Crystal record: In2SnCl2Br2 (C2/m)

This crystal was built from In2PbCl2Br2 (C2/m) by replacing Pb by Sn.

Method
We optimised the atoms and lattice with plane-wave rVV10 in our DFT code, keeping the symmetry. We then ran the hybrid HSE06 (our DFT code) on the result. For comparison we relaxed it with r2SCAN+rVV10 (our DFT code).

Computing times, on virtual CPUs of a shared AMD EPYC server
Method | k-points | One run
rVV10 (our DFT code) | 6×4×6 | 47 s on 1 CPU
r2SCAN+rVV10 (our DFT code) | 6×4×6 | 36 s on 1 CPU
SCAN+rVV10 (VASP) | 6×4×6 | not given
M08-HX (VASP) | 4×2×4 | not given
HSE06 (our DFT code) | 4×2×4 | 55 s on 1 CPU
One run is the wall time to compute the 7-atom cell from scratch, at fixed geometry with those k-points, plus any analysis of its bands, orbitals and charges, which differs between methods.

A machine-learned potential finds that this structure, once disturbed, distorts and gains at least 19 meV per atom. The formation energy's elemental references include the Br2 molecule. The geometry comes from the rVV10 functional, which tends to make lattice constants too large, by up to about 3%.

Structure
The crystal is monoclinic (C2/m). Its primitive cell in extended XYZ format, in Å:
7
Lattice="0 4.2775 0 -3.2151 0 6.4328 8.162 -2.1387 0.2523" pbc="T T T"
Cl 7.259 0 1.937
Cl -2.313 2.139 4.749
Br 2.622 0 1.43
Br 2.325 2.139 5.255
In 0.341 0 4.154
In 4.605 2.139 2.531
Sn 0 0 0

Properties
Band gap (eV): rVV10 gives 1.56, HSE06 gives 2.27, r2SCAN+rVV10 gives 1.70
Formation energy (eV/atom): rVV10 gives −1.039, r2SCAN+rVV10 gives −0.976
Volume per atom (Å³): rVV10 gives 32.58, r2SCAN+rVV10 gives 31.65
Bulk modulus (GPa): rVV10 gives 23, r2SCAN+rVV10 gives 20

In rVV10 the gap is nearly direct; the valence edge is mainly Br p and In s; the conduction edge is mainly In p and Sn p. M08-HX typically makes a semiconductor's gap 2.1 eV too wide. The hybrid M08-HX in the program VASP disagrees on the band gap, giving 4.05 eV. Local-orbital LDA in the program SIESTA disagrees on the volume per atom, giving 28.97 Å³.

Stability
At 0 K, rVV10 finds a vibration that is very soft or unstable.